Crystal record: CaSn3PbS5 (Imm2)

CaSn3PbS5 was built from CaPb4S5 (Immm) by replacing 75% of the Pb by Sn in an ordered pattern.

How was it computed?
The DFT code relaxed the cell in HSE06, with the DFT code's soft PAW datasets, plane waves to 420 eV, Gaussian smearing of 0.02 eV. A copy was also relaxed with r2SCAN and the machine-learned potential PET-MAD-S 1.6.

Computing times, on virtual CPUs of a shared AMD EPYC server
Method | k-points | One run
HSE06 | 6×6×6 | 2.2 min on 8 CPUs
r2SCAN | 6×6×6 | 2.4 min on 1 CPU
r2SCAN+rVV10 | 6×6×6 | 60 s on 1 CPU
HISS | 4×4×4 | 83 s on 2 CPUs
PET-MAD-S 1.6 | n/a | 1.1 s on 1 CPU
One run is the wall time to compute the 10-atom cell from scratch, at fixed geometry with those k-points, plus any analysis of its bands, orbitals and charges, which differs between methods.

Spin-orbit coupling is left out of the properties listed below, though the crystal holds Pb. The formation energy's elemental references include the S8 molecule.

What does the calculation predict?
Property | HSE06 | r2SCAN | PET-MAD-S 1.6
Band gap (eV) | 0.51 | 0.34 | n/a
Formation energy (eV/atom) | −0.779 | −0.869 | −0.877
Volume per atom (Å³) | 24.86 | 24.87 | 25.00
Harmonic-mean electron mass (m_e) | n/a | 0.218 | n/a
Harmonic-mean hole mass (m_e) | n/a | 0.17 | n/a

In HSE06 the gap is indirect. PBEsol in a DFT program disagrees on the band gap, giving 0.04 eV.

What is known of its stability?
At 0 K, PBEsol in a DFT program finds it unstable, with imaginary vibration at the zone centre (down to 47i cm⁻¹).

Where are the atoms?
The crystal is orthorhombic (Imm2). Its primitive cell in POSCAR format:
CaSn3PbS5
1.0
-4.116 0 0
0 5.8326 0
2.058 -2.9163 -10.3565
S Ca Pb Sn
5 1 1 3
Direct
0.9972 0.4972 0.9945
0.4056 0.9056 0.8112
0.5961 0.0961 0.1922
0.1963 0.6963 0.3926
0.7969 0.2969 0.5937
0.0014 0.0014 0.0028
0.8014 0.8014 0.6028
0.2009 0.2009 0.4018
0.6004 0.6004 0.2008
0.4038 0.4038 0.8076